Crystal record: Cr6Mn16Ge6Si (Fm-3m)

The starting structure is that of V6Ni16Si7 (Fm-3m), with Ni replaced by Mn, V replaced by Cr, and the Si on one of its sites replaced by Ge.

VASP relaxed the atoms and the lattice in PBE, with PBE PAW potentials (Si, Cr_pv, Mn_pv, Ge_d), a 520 eV cutoff, Gaussian smearing of 0.1 eV and 4×4×4 k-points along the computed cell's own vectors. The spins are collinear and spin–orbit coupling is left out, so no moment has an orbital part. An atom's moment is the part within a sphere round it, so the atoms' moments needn't add up to the cell's. In a test, such moments on V to Ni lay typically 0.2 to 0.4 μB from measured ordered moments.

Computing times, on virtual CPUs of a shared Intel Xeon server
Method | k-points | Work | Runs | Total CPU time
PBE (VASP) | 4×4×4 | 1 cell of 29 atoms, relaxed | 4 | 18 h
A total includes any relaxation, mostly from another method's geometry, and further runs for band edges, spin states, other properties or references, whose cells and meshes can differ.

The PBE formation energy is against the pure elements, each relaxed by the same method, and has no fitted corrections. In a test on known compounds, such values lay typically 0.05 eV per atom from measured enthalpies, and over 0.18 in one case of ten.

Net spin moment of the 29-atom cell: PBE gives 13.25 μB
Formation energy: PBE gives 0.069 eV/atom
Volume: PBE gives 13.43 Å³ per atom

In PBE the state given has antiparallel spins that don't cancel, and no gap or one of under 0.1 eV. Its spins started with sizes of 3 μB on Cr and 4 μB on Mn. The crystal was relaxed from a start with parallel spins. No other order was tried, so the true one is left open. The relaxation kept the symmetry of the atoms and their starting spins. Any distortions of under 0.02 Å were then averaged out.

As the formation energy is positive, the crystal is unstable against its elements in this method.

The crystal is cubic, Fm-3m (No. 225), with a = 11.593 Å. These and the sites are of the conventional cell, and the computed one has 29 atoms.

Element | Site | Position | Spin moment in PBE (μB)
Si | 4b | 0, 0, 1/2 | −0.11
Cr | 24e | 0, 0, 0.2084 | −3.17
Mn | 32f | 0.1682, 0.1682, 0.1682 | 2.31
Mn | 32f | 0.1179, 0.1179, 0.3821 | 1.88
Ge | 24d | 0, 1/4, 1/4 | −0.04